Computed properties of Mg2Cd2Zn2SeS5 (P1)

Mg2Cd2Zn2SeS5 was derived from MgCdZnSe3 (Cm; itself made from ZnSe by substitution) by replacing 83.3% of the Se by S in an ordered pattern.

How was it computed?
Structure relaxed by r2SCAN in our DFT code. Relaxed separately: the hybrid HSE06 (our DFT code) and PBEsol (our DFT code).

Computing times, on virtual CPUs of a shared AMD EPYC server
Method | k-points | One run
r2SCAN (our DFT code) | 4×4×4 | 2.1 min on 1 CPU
PBEsol (our DFT code) | 4×4×4 | 89 s on 1 CPU
r2SCAN+D3(BJ) (our DFT code) | 4×4×4 | 84 s on 1 CPU
HISS (our DFT code) | 3×3×3 | 1.7 min on 2 CPUs
HSE06 (our DFT code) | 3×3×3 | 97 s on 2 CPUs
One run is the wall time to compute the 12-atom cell from scratch, at fixed geometry with those k-points, plus any analysis of its bands, orbitals and charges, which differs between methods. Semilocal runs correct the energies, forces and stresses of HISS (our DFT code) and HSE06 (our DFT code) for a coarse k-mesh, and a single run's time leaves them out.

The formation energy's elemental references include the S8 molecule. The HSE06 k-mesh is coarse, which can put its gap about 0.05 eV off.

Where are the atoms?
The crystal is triclinic (P1). Its primitive cell in extended XYZ format, in Å:
12
Lattice="6.6622 -2.0066 -0.0186 4.2253 2.0067 5.1433 -2.4369 -4.0127 5.1616" pbc="T T T"
Mg 1.158 -4.013 6.844
Mg 7.912 -2.007 6.813
Zn 7.246 -0.061 3.465
Zn 0.588 -1.944 3.478
S 4.923 0.003 3.745
S 4.941 -4.016 3.758
S 1.202 0.001 2.289
S 1.692 -2.012 5.534
S 8.383 0.005 5.518
Se 5.433 -2.006 7.426
Cd 0.024 0.001 0.019
Cd 4.196 -2.009 5.106

What is known of its stability?
At 0 K, r2SCAN finds no imaginary vibration at the zone centre.

What does the calculation predict?
Property | r2SCAN | HSE06 | PBEsol
Band gap (eV) | 2.44 | 2.96 | 1.84
Formation energy (eV/atom) | −1.130 | −1.087 | −0.932
Volume per atom (Å³) | 22.97 | 23.16 | 22.58
Mean static permittivity | 8.1 | n/a | 8.6
Bulk modulus (GPa) | n/a | 62 | n/a
Harmonic-mean electron mass (m_e) | 0.206 | 0.205 | n/a

In r2SCAN the gap is direct in this ordered cell; the valence edge is mainly S p and Se p. Local-orbital PBEsol in the program CP2K has no result, as its relaxation didn't settle in 14 steps.